Relaxed structures: C3H5N5

Hydrostatic pressure was applied to C3H5N5. The atoms and the lattice relaxed at each pressure.

C3H5N5 (P21/c), relaxed in r2SCAN+D3(BJ) (our DFT code) (doubtful):
{"group": "P2_1/c", "cell": {"a": 7.156, "b": 6.735, "c": 10.131, "beta": 111.24}, "sites": [["C", "4e", 0.1668, 0.5369, 0.4262], ["C", "4e", 0.2509, 0.7016, 0.0785], ["C", "4e", 0.3525, 0.6096, 0.6621], ["H", "4e", 0.0429, 0.6886, 0.8564], ["H", "4e", 0.1729, 0.6171, 0.1343], ["H", "4e", 0.2841, 0.5581, 0.7363], ["H", "4e", 0.3617, 0.6067, 0.0592], ["H", "4e", 0.4873, 0.1287, 0.7827], ["N", "4e", 0.1067, 0.7213, 0.4426], ["N", "4e", 0.1207, 0.1068, 0.8302], ["N", "4e", 0.2372, 0.2352, 0.399], ["N", "4e", 0.308, 0.0301, 0.045], ["N", "4e", 0.3472, 0.2212, 0.028]]}

C3H5N5 (P21/c), relaxed in rVV10 (our DFT code):
{"group": "P2_1/c", "cell": {"a": 7.18, "b": 6.729, "c": 10.095, "beta": 110.82}, "sites": [["C", "4e", 0.1689, 0.5376, 0.4265], ["C", "4e", 0.2504, 0.7002, 0.0817], ["C", "4e", 0.3513, 0.6091, 0.6652], ["H", "4e", 0.0429, 0.6857, 0.8573], ["H", "4e", 0.1708, 0.616, 0.1379], ["H", "4e", 0.2816, 0.5555, 0.7393], ["H", "4e", 0.3618, 0.6037, 0.0631], ["H", "4e", 0.4887, 0.1285, 0.7785], ["N", "4e", 0.108, 0.7231, 0.4439], ["N", "4e", 0.1236, 0.106, 0.8285], ["N", "4e", 0.2397, 0.2332, 0.3971], ["N", "4e", 0.3092, 0.0309, 0.0464], ["N", "4e", 0.3489, 0.2242, 0.0282]]}

C3H5N5 (P21/c), relaxed in LDA (VASP) (doubtful: it relaxed to a cell whose proportions differ from the given one's by over 8%):
{"group": "P2_1/c", "cell": {"a": 6.93, "b": 6.693, "c": 9.231, "beta": 105.96}, "sites": [["C", "4e", 0.1696, 0.5268, 0.422], ["C", "4e", 0.2612, 0.7063, 0.0762], ["C", "4e", 0.3563, 0.6047, 0.6645], ["H", "4e", 0.0414, 0.6946, 0.8446], ["H", "4e", 0.1762, 0.6177, 0.1387], ["H", "4e", 0.2888, 0.5618, 0.7558], ["H", "4e", 0.3779, 0.6088, 0.0528], ["H", "4e", 0.48, 0.1189, 0.7867], ["N", "4e", 0.1163, 0.1244, 0.826], ["N", "4e", 0.1277, 0.7184, 0.4351], ["N", "4e", 0.2183, 0.2147, 0.3993], ["N", "4e", 0.3036, 0.0426, 0.0458], ["N", "4e", 0.329, 0.2381, 0.0316]]}

C3H5N5 (P21/c), relaxed in HSE06+D3(BJ) (our DFT code):
{"group": "P2_1/c", "cell": {"a": 7.398, "b": 6.767, "c": 10.16, "beta": 112.07}, "sites": [["C", "4e", 0.1671, 0.5352, 0.4248], ["C", "4e", 0.2464, 0.7058, 0.0767], ["C", "4e", 0.3472, 0.6079, 0.6607], ["H", "4e", 0.0398, 0.6939, 0.8551], ["H", "4e", 0.1718, 0.6222, 0.1325], ["H", "4e", 0.2817, 0.5553, 0.7342], ["H", "4e", 0.353, 0.6103, 0.0581], ["H", "4e", 0.4973, 0.1287, 0.7824], ["N", "4e", 0.1064, 0.7171, 0.4412], ["N", "4e", 0.1259, 0.1068, 0.8288], ["N", "4e", 0.242, 0.2396, 0.3974], ["N", "4e", 0.3054, 0.0301, 0.0439], ["N", "4e", 0.3477, 0.2173, 0.0263]]}

C3H5N5 (P21/c), at 1 GPa, relaxed in r2SCAN+D3(BJ) (our DFT code):
{"group": "P2_1/c", "cell": {"a": 6.946, "b": 6.681, "c": 9.711, "beta": 108.55}, "sites": [["C", "4e", 0.1686, 0.5374, 0.4267], ["C", "4e", 0.2633, 0.6974, 0.0809], ["C", "4e", 0.3601, 0.6107, 0.6656], ["H", "4e", 0.0513, 0.6823, 0.8552], ["H", "4e", 0.1823, 0.6102, 0.1395], ["H", "4e", 0.2928, 0.5663, 0.7482], ["H", "4e", 0.3792, 0.6037, 0.06], ["H", "4e", 0.4765, 0.1238, 0.7854], ["N", "4e", 0.115, 0.1096, 0.8302], ["N", "4e", 0.1208, 0.728, 0.4427], ["N", "4e", 0.2227, 0.2273, 0.4004], ["N", "4e", 0.3056, 0.0337, 0.0474], ["N", "4e", 0.3348, 0.2293, 0.0308]]}

C3H5N5 (P21/c), at 1 GPa, relaxed in rVV10 (our DFT code):
{"group": "P2_1/c", "cell": {"a": 6.974, "b": 6.665, "c": 9.847, "beta": 109.29}, "sites": [["C", "4e", 0.1701, 0.5387, 0.4273], ["C", "4e", 0.26, 0.6968, 0.0848], ["C", "4e", 0.3572, 0.6087, 0.6684], ["H", "4e", 0.0494, 0.6788, 0.8577], ["H", "4e", 0.1781, 0.61, 0.1424], ["H", "4e", 0.2859, 0.5589, 0.7467], ["H", "4e", 0.3769, 0.6018, 0.0659], ["H", "4e", 0.4791, 0.1235, 0.7782], ["N", "4e", 0.1169, 0.7291, 0.4451], ["N", "4e", 0.1191, 0.107, 0.8284], ["N", "4e", 0.2295, 0.2272, 0.3975], ["N", "4e", 0.3085, 0.034, 0.0482], ["N", "4e", 0.341, 0.2312, 0.0297]]}

C3H5N5 (P21/c), at 1 GPa, relaxed in HSE06+D3(BJ) (our DFT code):
{"group": "P2_1/c", "cell": {"a": 7.13, "b": 6.668, "c": 9.845, "beta": 110.1}, "sites": [["C", "4e", 0.1686, 0.5359, 0.4261], ["C", "4e", 0.2559, 0.7014, 0.0805], ["C", "4e", 0.3526, 0.6076, 0.6649], ["H", "4e", 0.046, 0.6863, 0.8559], ["H", "4e", 0.1787, 0.6141, 0.1382], ["H", "4e", 0.2843, 0.5586, 0.7427], ["H", "4e", 0.3687, 0.6075, 0.0608], ["H", "4e", 0.4876, 0.1239, 0.7807], ["N", "4e", 0.1145, 0.7236, 0.4431], ["N", "4e", 0.1218, 0.1091, 0.8288], ["N", "4e", 0.2328, 0.2313, 0.3979], ["N", "4e", 0.3054, 0.0337, 0.0463], ["N", "4e", 0.3409, 0.2261, 0.0281]]}

C3H5N5 (P21/c), at 2 GPa, relaxed in r2SCAN+D3(BJ) (our DFT code):
{"group": "P2_1/c", "cell": {"a": 6.817, "b": 6.649, "c": 9.41, "beta": 106.7}, "sites": [["C", "4e", 0.1706, 0.5342, 0.4266], ["C", "4e", 0.2725, 0.699, 0.0827], ["C", "4e", 0.3669, 0.6068, 0.6678], ["H", "4e", 0.0569, 0.6818, 0.8542], ["H", "4e", 0.1872, 0.6125, 0.143], ["H", "4e", 0.3022, 0.5672, 0.7572], ["H", "4e", 0.3914, 0.6041, 0.0624], ["H", "4e", 0.4677, 0.1154, 0.7888], ["N", "4e", 0.1104, 0.1145, 0.8298], ["N", "4e", 0.1343, 0.7288, 0.4412], ["N", "4e", 0.2106, 0.2188, 0.4016], ["N", "4e", 0.3038, 0.0401, 0.0491], ["N", "4e", 0.3247, 0.2382, 0.0331]]}

C3H5N5 (P21/c), at 2 GPa, relaxed in rVV10 (our DFT code):
{"group": "P2_1/c", "cell": {"a": 6.839, "b": 6.648, "c": 9.567, "beta": 107.49}, "sites": [["C", "4e", 0.1717, 0.5363, 0.4271], ["C", "4e", 0.2685, 0.6974, 0.0859], ["C", "4e", 0.3629, 0.6067, 0.6704], ["H", "4e", 0.0545, 0.6782, 0.8563], ["H", "4e", 0.1831, 0.61, 0.1451], ["H", "4e", 0.293, 0.5618, 0.7548], ["H", "4e", 0.3885, 0.6025, 0.0667], ["H", "4e", 0.4712, 0.1175, 0.7809], ["N", "4e", 0.1151, 0.1113, 0.8281], ["N", "4e", 0.1281, 0.7304, 0.444], ["N", "4e", 0.2186, 0.22, 0.3988], ["N", "4e", 0.3069, 0.0389, 0.0496], ["N", "4e", 0.3316, 0.2384, 0.032]]}

C3H5N5 (P21/c), at 2 GPa, relaxed in HSE06+D3(BJ) (our DFT code):
{"group": "P2_1/c", "cell": {"a": 6.945, "b": 6.64, "c": 9.524, "beta": 107.97}, "sites": [["C", "4e", 0.1706, 0.5338, 0.4262], ["C", "4e", 0.2655, 0.7013, 0.0822], ["C", "4e", 0.3593, 0.6056, 0.6674], ["H", "4e", 0.0523, 0.6845, 0.8548], ["H", "4e", 0.1844, 0.6133, 0.1419], ["H", "4e", 0.2917, 0.5621, 0.752], ["H", "4e", 0.3826, 0.6074, 0.0622], ["H", "4e", 0.478, 0.1173, 0.7834], ["N", "4e", 0.1173, 0.1136, 0.8287], ["N", "4e", 0.1265, 0.7259, 0.4423], ["N", "4e", 0.2207, 0.2229, 0.3995], ["N", "4e", 0.3041, 0.039, 0.048], ["N", "4e", 0.3307, 0.2346, 0.0307]]}

C3H5N5 (P21/c), at 4 GPa, relaxed in r2SCAN+D3(BJ) (our DFT code):
{"group": "P2_1/c", "cell": {"a": 6.635, "b": 6.598, "c": 9.067, "beta": 104.64}, "sites": [["C", "4e", 0.1741, 0.5291, 0.4261], ["C", "4e", 0.2838, 0.7028, 0.0851], ["C", "4e", 0.3752, 0.6003, 0.6709], ["H", "4e", 0.0628, 0.6829, 0.8537], ["H", "4e", 0.1888, 0.619, 0.1456], ["H", "4e", 0.3134, 0.5671, 0.7683], ["H", "4e", 0.4071, 0.6042, 0.0686], ["H", "4e", 0.4562, 0.1027, 0.7926], ["N", "4e", 0.1062, 0.121, 0.829], ["N", "4e", 0.1556, 0.7283, 0.4369], ["N", "4e", 0.1962, 0.208, 0.404], ["N", "4e", 0.3006, 0.0492, 0.0523], ["N", "4e", 0.3114, 0.2499, 0.5377]]}

C3H5N5 (P21/c), at 4 GPa, relaxed in rVV10 (our DFT code):
{"group": "P2_1/c", "cell": {"a": 6.653, "b": 6.619, "c": 9.182, "beta": 105.0}, "sites": [["C", "4e", 0.1757, 0.5305, 0.4262], ["C", "4e", 0.2816, 0.7015, 0.0872], ["C", "4e", 0.3722, 0.6005, 0.6727], ["H", "4e", 0.061, 0.6805, 0.855], ["H", "4e", 0.1859, 0.6169, 0.1465], ["H", "4e", 0.3059, 0.5638, 0.7667], ["H", "4e", 0.4063, 0.6034, 0.0717], ["H", "4e", 0.4586, 0.1047, 0.7866], ["N", "4e", 0.1094, 0.119, 0.8275], ["N", "4e", 0.1527, 0.7299, 0.4387], ["N", "4e", 0.2004, 0.2081, 0.4019], ["N", "4e", 0.3032, 0.0485, 0.0523], ["N", "4e", 0.3152, 0.2492, 0.5368]]}

C3H5N5 (P21/c), at 4 GPa, relaxed in LDA (VASP):
{"group": "P2_1/c", "cell": {"a": 6.478, "b": 6.508, "c": 8.841, "beta": 103.94}, "sites": [["C", "4e", 0.1724, 0.5292, 0.4248], ["C", "4e", 0.2825, 0.7018, 0.0858], ["C", "4e", 0.3751, 0.5997, 0.6727], ["H", "4e", 0.0556, 0.6792, 0.8467], ["H", "4e", 0.1852, 0.6141, 0.1499], ["H", "4e", 0.3095, 0.5637, 0.7739], ["H", "4e", 0.4099, 0.5996, 0.0677], ["H", "4e", 0.4504, 0.1036, 0.787], ["N", "4e", 0.1046, 0.1241, 0.8264], ["N", "4e", 0.1514, 0.7299, 0.4363], ["N", "4e", 0.1958, 0.2041, 0.4014], ["N", "4e", 0.3024, 0.0508, 0.0526], ["N", "4e", 0.3132, 0.2471, 0.5373]]}

C3H5N5 (P21/c), at 4 GPa, relaxed in HSE06+D3(BJ) (our DFT code):
{"group": "P2_1/c", "cell": {"a": 6.701, "b": 6.596, "c": 9.106, "beta": 105.24}, "sites": [["C", "4e", 0.1751, 0.528, 0.4255], ["C", "4e", 0.2811, 0.7048, 0.084], ["C", "4e", 0.3712, 0.5992, 0.6702], ["H", "4e", 0.0614, 0.6853, 0.8532], ["H", "4e", 0.188, 0.6203, 0.144], ["H", "4e", 0.3082, 0.5653, 0.7656], ["H", "4e", 0.4039, 0.6068, 0.0686], ["H", "4e", 0.4616, 0.1028, 0.7904], ["N", "4e", 0.1106, 0.1219, 0.8286], ["N", "4e", 0.1537, 0.7265, 0.4366], ["N", "4e", 0.2003, 0.2093, 0.4036], ["N", "4e", 0.3004, 0.0494, 0.0516], ["N", "4e", 0.3127, 0.2488, 0.0367]]}
